SrSnP2O8 (C2/m)

The starting structure is a calculated one from the Open Quantum Materials Database.

How was it computed?
The geometry is from r2SCAN (our DFT code, 500 eV cutoff) under symmetry constraints. Single-point runs followed with G0W0@r2SCAN (VASP). Values from PBEsol (our DFT code) follow a separate relaxation.

Computing times, on virtual CPUs of a shared AMD EPYC server
Method | k-points | One run
r2SCAN (our DFT code) | 6×6×3 | 50 s on 1 CPU
PBEsol (our DFT code) | 6×6×3 | 30 s on 1 CPU
r2SCAN+D3(BJ)-ATM (our DFT code) | 6×6×3 | 21 s on 1 CPU
HLE17 (VASP) | 6×6×3 | not given
DSH (VASP) | 3×3×2 | not given
HSE06 (VASP) | 3×3×2 | not given
G0W0@r2SCAN (VASP) | 4×4×2 | not given
QSGW (VASP) | 2×2×1 | not given
G0W0+BSE (VASP) | 6×6×3 | not given
One run is the wall time to compute the 12-atom cell from scratch, at fixed geometry with those k-points, plus any analysis of its bands, orbitals and charges, which differs between methods. One run of DSH (VASP) leaves out the run for its permittivity. The time of a method with +BSE in its name includes its semilocal bands and screening, but not the run whose gap it borrows.

The G0W0@r2SCAN gap is rough, as its basis and k-mesh aren't fully converged. The formation energy's elemental references include orthorhombic P.

Where are the atoms?
The crystal is monoclinic (C2/m). Its primitive cell in fractional coordinates:
a, b, c = 4.818, 4.818, 7.538 Å; α, β, γ = 92.93°, 92.93°, 66.17°
O 0.2453 0.2453 0.5559
O 0.7547 0.7547 0.4441
O 0.2995 0.2995 0.8992
O 0.7005 0.7005 0.1008
O 0.7613 0.2796 0.2977
O 0.2387 0.7204 0.7023
O 0.7204 0.2387 0.7023
O 0.2796 0.7613 0.2977
P 0.3685 0.3685 0.7183
P 0.6315 0.6315 0.2817
Sr 0 0 0
Sn 0 0 0.5

What is known of its stability?
At 0 K, r2SCAN finds a vibration that is very soft or unstable.

What does the calculation predict?
Property | Method and value
Band gap (eV) | r2SCAN gives 4.61, G0W0@r2SCAN gives 6.90, PBEsol gives 3.74
Formation energy (eV/atom) | r2SCAN gives −2.577, PBEsol gives −2.434
Volume per atom (Å³) | r2SCAN gives 13.32, PBEsol gives 13.31
Bulk modulus (GPa) | PBEsol gives 69

In r2SCAN the gap is indirect; the valence edge is mainly O p. QSGW tends to overestimate gaps. The self-consistent QSGW in the program VASP gives a band gap of 8.11 eV. Excitons were added by the Bethe-Salpeter equation (G0W0+BSE, in VASP), on r2SCAN bands moved rigidly to the gap of G0W0@r2SCAN. In tests, such excitons' binding energies lay 10 to 90% above those of published calculations. The ions are held still. In a polar crystal their screening weakens the real binding, at times severalfold if it is well under 1 eV. The equation's k-mesh and limited bands can put its refractive index 5% off, or 10% near the absorption edge. Too narrow a borrowed gap puts the excitons too low by as much, and an index too high. In G0W0+BSE, the lowest direct exciton's binding energy is 1.22 eV and the mean refractive index at 589 nm is 1.66. The binding energy counts from the smallest direct gap, and that exciton is dark or weak.

What has been measured?
A sample of this composition has been made, with a cell that fits C2/c (Zhao et al., 2009).